Relaxed structures: MnCoSi

Biaxial strain was applied to MnCoSi in the (001) plane. Positive strain is tensile. The atoms and the rest of the lattice relaxed, so that the only stress is the imposed one.

MnCoSi (Pnma), spin-polarized, relaxed in PBEsol (GPAW):
{"group": "Pnma", "cell": {"a": 5.618, "b": 3.614, "c": 6.806}, "sites": [["Co", "4c", 0.1564, 0.25, 0.4422], ["Mn", "4c", 0.031, 0.25, 0.8162], ["Si", "4c", 0.2381, 0.75, 0.6251]]}

MnCoSi (Pnma), +1% biaxial strain in the (001) plane, spin-polarized, relaxed in PBEsol (GPAW):
{"group": "Pnma", "cell": {"a": 5.674, "b": 3.65, "c": 6.754}, "sites": [["Co", "4c", 0.156, 0.25, 0.4427], ["Mn", "4c", 0.0282, 0.25, 0.8164], ["Si", "4c", 0.2359, 0.75, 0.6245]]}

MnCoSi (Pnma), +2% biaxial strain in the (001) plane, spin-polarized, relaxed in PBEsol (GPAW):
{"group": "Pnma", "cell": {"a": 5.731, "b": 3.687, "c": 6.703}, "sites": [["Co", "4c", 0.1554, 0.25, 0.4429], ["Mn", "4c", 0.025, 0.25, 0.8162], ["Si", "4c", 0.2338, 0.75, 0.6235]]}

MnCoSi (Pnma), +3% biaxial strain in the (001) plane, spin-polarized, relaxed in PBEsol (GPAW):
{"group": "Pnma", "cell": {"a": 5.787, "b": 3.723, "c": 6.652}, "sites": [["Co", "4c", 0.155, 0.25, 0.443], ["Mn", "4c", 0.0216, 0.25, 0.816], ["Si", "4c", 0.2317, 0.75, 0.6222]]}

MnCoSi (Pnma), +3% biaxial strain in the (001) plane, other dimensions held, spin-polarized, relaxed in PBEsol (GPAW):
{"group": "Pnma", "cell": {"a": 5.787, "b": 3.723, "c": 6.806}, "sites": [["Co", "4c", 0.1566, 0.25, 0.4425], ["Mn", "4c", 0.0249, 0.25, 0.8162], ["Si", "4c", 0.2318, 0.75, 0.6236]]}
